Relaxed structures: VAu4

In VAu4, every Au atom was replaced by Ag or Pt. Each began in the structure of VAu4, and the atoms and the lattice relaxed within its symmetry.

VAu4 (C2/m), spin-polarized, relaxed in PBEsol:
{"group": "C2/m", "cell": {"a": 9.069, "b": 3.975, "c": 6.407, "beta": 134.88}, "sites": [["Au", "4i", 0.1037, 0.5, 0.8095], ["Au", "4i", 0.204, 0, 0.5999], ["V", "2a", 0, 0, 0]]}

VAg4 (C2/m), spin-polarized, relaxed in r2SCAN:
{"group": "C2/m", "cell": {"a": 9.12, "b": 4.015, "c": 6.439, "beta": 133.8}, "sites": [["Ag", "4i", 0.102, 0.5, 0.8041], ["Ag", "4i", 0.2016, 0, 0.5998], ["V", "2a", 0, 0, 0]]}

VPt4 (C2/m), held on the lattice of VAu4, relaxed in PBEsol:
{"group": "C2/m", "cell": {"a": 9.069, "b": 3.975, "c": 6.407, "beta": 134.88}, "sites": [["Pt", "4i", 0.1025, 0.5, 0.8107], ["Pt", "4i", 0.208, 0, 0.6057], ["V", "2a", 0, 0, 0]]}

VPt4 (C2/m), held on the lattice of VAu4, relaxed in r2SCAN:
{"group": "C2/m", "cell": {"a": 9.201, "b": 3.992, "c": 6.519, "beta": 134.72}, "sites": [["Pt", "4i", 0.1018, 0.5, 0.8138], ["Pt", "4i", 0.2109, 0, 0.6095], ["V", "2a", 0, 0, 0]]}
